Computed properties of Pt2Bi3Sb (R-3)

The starting structure is that of PtBi2 (Pa-3), with 1/4 of the Bi replaced by Sb in one ordered arrangement.

Method
Structure relaxed by PBEsol in a DFT program. Relaxed separately: the machine-learned potential PET-MAD-S 1.6 and r2SCAN.

Computing times, on virtual CPUs of a shared Intel Xeon (Granite Rapids) server
Method | k-points | One run
PBEsol | 5×5×5 | 2 min on 1 CPU
r2SCAN | 5×5×5 | 41 s on 2 CPUs
PET-MAD-S 1.6 | n/a | under 1 s on 1 CPU
One run is the wall time to compute the 12-atom cell from scratch, at fixed geometry with those k-points, plus any analysis of its bands, orbitals and charges, which differs between methods.

The density of states is a broadened average over interpolated bands, and can be 20% or more from the value at the Fermi level itself.

Structure
data_Pt2Bi3Sb
_symmetry_space_group_name_H-M 'R-3'
_symmetry_Int_Tables_number 148
_cell_length_a 9.286
_cell_length_b 9.286
_cell_length_c 11.85
_cell_angle_alpha 90
_cell_angle_beta 90
_cell_angle_gamma 120
loop_
_atom_site_label
_atom_site_fract_x
_atom_site_fract_y
_atom_site_fract_z
Sb1 0 0 0.1235
Pt1 0 0.5 0.5
Pt2 0 0 0.5
Bi1 0.324 0.4133 0.0412

Properties
Property | Method and value
Formation energy (eV/atom) | PBEsol gives −0.292, PET-MAD-S 1.6 gives −0.321, r2SCAN gives −0.315
Volume per atom (Å³) | PBEsol gives 24.58, PET-MAD-S 1.6 gives 25.10, r2SCAN gives 25.10
Bulk modulus (GPa) | PBEsol gives 101, PET-MAD-S 1.6 gives 94
Density of states within 0.4 eV of E_F (states/eV per atom) | PBEsol gives 0.33, r2SCAN gives 0.29
Shear modulus (GPa) | PBEsol gives 36, PET-MAD-S 1.6 gives 38
Highest phonon at Γ (cm⁻¹) | PBEsol gives 157, PET-MAD-S 1.6 gives 170

It has no band gap in PBEsol.

Stability
At 0 K, PBEsol finds no imaginary vibration at the zone centre.